Computed properties of Li2Cu2MoS4 (I-42m)

Li2Cu2MoS4 was derived from Cu4TiS4 (I-42m) by making a 1 + 1 superlattice of Cu and Li (110) planes (on the ordered crystal's own axes), then replacing Ti by Mo.

Structure relaxed by PBE in the program VASP. Also run on that structure: PBEsol (GPAW). Relaxed separately: the machine-learned potential PET-OMat-S.

Computing times, on virtual CPUs of a shared server
Method | k-points | One run
PBE (VASP) | 6×6×6 | not given
PBEsol (GPAW) | 6×6×6 | 6.3 min on 2 CPUs
PET-OMat-S | n/a | under 1 s on 1 CPU
One run is the wall time to compute the 9-atom cell from scratch, at fixed geometry with those k-points, plus any analysis of its bands, orbitals and charges, which differs between methods.

The density of states is a broadened average over interpolated bands, and can be 20% or more from the value at the Fermi level itself. The formation energy's elemental references include the S8 molecule. The spins were started parallel, and another order may lie lower.

Property | PBE | PET-OMat-S | PBEsol
Formation energy (eV/atom) | −0.527 | −0.553 | n/a
Spin moment per atom (μB) | 0.22 | n/a | 0.21
Volume per atom (Å³) | 18.69 | 18.34 | n/a
Bulk modulus (GPa) | n/a | 48 | n/a
Density of states at E_F (states/eV per atom) | 0.32 | n/a | 0.42

It has no band gap in PBE, and the states at the Fermi level are mainly Mo d and S p.

At 0 K, PET-OMat-S finds no imaginary vibration in a supercell of 72 atoms.

The crystal is tetragonal (I-42m). Its primitive cell in extended XYZ format, in Å:
9
Lattice="-2.3582 -3.2578 4.0217 2.3582 3.2578 4.0217 -1.8533 6.3063 0" pbc="T T T"
S 0.139 2.563 4.022
S -0.727 5.491 6.18
S -0.727 5.491 1.864
S -2.391 -0.933 4.022
Mo 0 0 0
Li 1.179 1.629 2.011
Li -1.179 -1.629 2.011
Cu 0.096 4.895 4.022
Cu -1.949 1.411 4.022